Computed properties of Cd4SnSe2Te3 (R-3m)

Cd4SnSe2Te3 was built from Pb4SnSe2Te3 (R-3m; itself made from Pb4SnTe5 by substitution) by replacing Pb by Cd.

VASP relaxed the cell in r2SCAN, with PBE PAW potentials (Se, Cd, Sn_d, Te), a 500 eV cutoff, Gaussian smearing of 0.1 eV. A copy was also relaxed with PBEsol (VASP), the machine-learned potential PET-OMat-S and optPBE-vdW (VASP).

Computing times, on virtual CPUs of a shared Intel Xeon server
Method | k-points | One run
r2SCAN (VASP) | 8×8×8 | 2.3 min on 12 CPUs
PBEsol (VASP) | 8×8×8 | 2.5 min on 6 CPUs
optPBE-vdW (VASP) | 8×8×8 | 2.1 min on 8 CPUs
PET-OMat-S | n/a | under 1 s on 1 CPU
One run is the wall time to compute the 10-atom cell from scratch, at fixed geometry with those k-points, plus any analysis of its bands, orbitals and charges, which differs between methods.

A machine-learned potential finds that this structure, once disturbed, distorts and gains at least 24 meV per atom. In a related crystal, the density of states at E_F still moved on a denser k-mesh. optPBE-vdW is a nonlocal van der Waals functional whose exchange was fitted to molecular dimers. The density of states is a broadened average over interpolated bands, and can be 20% or more from the value at the Fermi level itself.

The crystal is trigonal (R-3m). Its primitive cell in extended XYZ format, in Å:
10
Lattice="-4.2517 0 0 2.1258 -3.6821 0 2.1258 1.2274 17.1994" pbc="T T T"
Se 0 0 15.479
Se 0 -2.455 1.721
Sn 0 0 0
Te 2.126 -1.227 8.6
Te 0 -2.455 12.169
Te 0 0 5.03
Cd -2.126 -1.227 3.306
Cd 0 -2.455 6.835
Cd 0 0 10.364
Cd 2.126 -1.227 13.894

At 0 K, PET-OMat-S finds it unstable, with imaginary vibration at the zone centre (down to 37i cm⁻¹).

Formation energy (eV/atom): r2SCAN gives −0.449, PBEsol gives −0.342, PET-OMat-S gives −0.350, optPBE-vdW gives −0.374
Volume per atom (Å³): r2SCAN gives 26.93, PBEsol gives 25.94, PET-OMat-S gives 27.59, optPBE-vdW gives 28.00
Bulk modulus (GPa): PET-OMat-S gives 46
Density of states at E_F (states/eV per atom): r2SCAN gives 0.21, PBEsol gives 0.26, optPBE-vdW gives 0.28

It has no band gap in r2SCAN, and the states at the Fermi level are mainly Te p and Se p.